Relaxed structures: PdAu

Films of PdAu with (11-20) faces were cut to different thicknesses. Each has the bulk's composition, and bare surfaces. Indices refer to the conventional cell of the ordered crystal (R-3m). On the cubic axes of the simpler crystal in which Pd and Au aren't told apart, (11-20) is of the type {110}. The in-plane lattice was held at the bulk's, and all atoms relaxed.

The (11-20) surface of PdAu (R-3m), 5.6 Å film, relaxed in LDA (VASP):
8
Lattice="4.8163 0 0 -1.6282 4.5688 0 0 0 17.2005" pbc="T T F"
Pd 2.408 0 6.619
Au -0.814 2.284 6.561
Au 0 0 7.805
Pd 1.594 2.284 7.874
Pd 2.408 0 9.326
Au -0.814 2.284 9.396
Au 0 0 10.64
Pd 1.594 2.284 10.582

The (11-20) surface of PdAu (R-3m), 7.0 Å film, relaxed in LDA (VASP):
10
Lattice="4.8163 0 0 -1.6282 4.5688 0 0 0 18.6006" pbc="T T F"
Au -0.814 2.284 6.535
Pd 2.408 0 6.648
Au 0 0 7.832
Pd 1.594 2.284 7.878
Pd 2.408 0 9.3
Au -0.814 2.284 9.3
Pd 1.594 2.284 10.722
Au 0 0 10.769
Pd 2.408 0 11.953
Au -0.814 2.284 12.066

The (11-20) surface of PdAu (R-3m), 8.4 Å film, relaxed in LDA (VASP):
12
Lattice="4.8163 0 0 -1.6282 4.5688 0 0 0 20.0008" pbc="T T F"
Au -0.814 2.284 6.537
Pd 2.408 0 6.629
Au 0 0 7.815
Pd 1.594 2.284 7.903
Pd 2.408 0 9.304
Au -0.814 2.284 9.32
Au 0 0 10.681
Pd 1.594 2.284 10.696
Pd 2.408 0 12.097
Au -0.814 2.284 12.186
Pd 1.594 2.284 13.372
Au 0 0 13.464

The (11-20) surface of PdAu (R-3m), 9.8 Å film, relaxed in LDA (VASP):
14
Lattice="4.8163 0 0 -1.6282 4.5688 0 0 0 21.4009" pbc="T T F"
Au -0.814 2.284 6.537
Pd 2.408 0 6.66
Au 0 0 7.823
Pd 1.594 2.284 7.879
Pd 2.408 0 9.332
Au -0.814 2.284 9.306
Au 0 0 10.7
Pd 1.594 2.284 10.7
Pd 2.408 0 12.069
Au -0.814 2.284 12.095
Pd 1.594 2.284 13.522
Au 0 0 13.578
Pd 2.408 0 14.741
Au -0.814 2.284 14.864
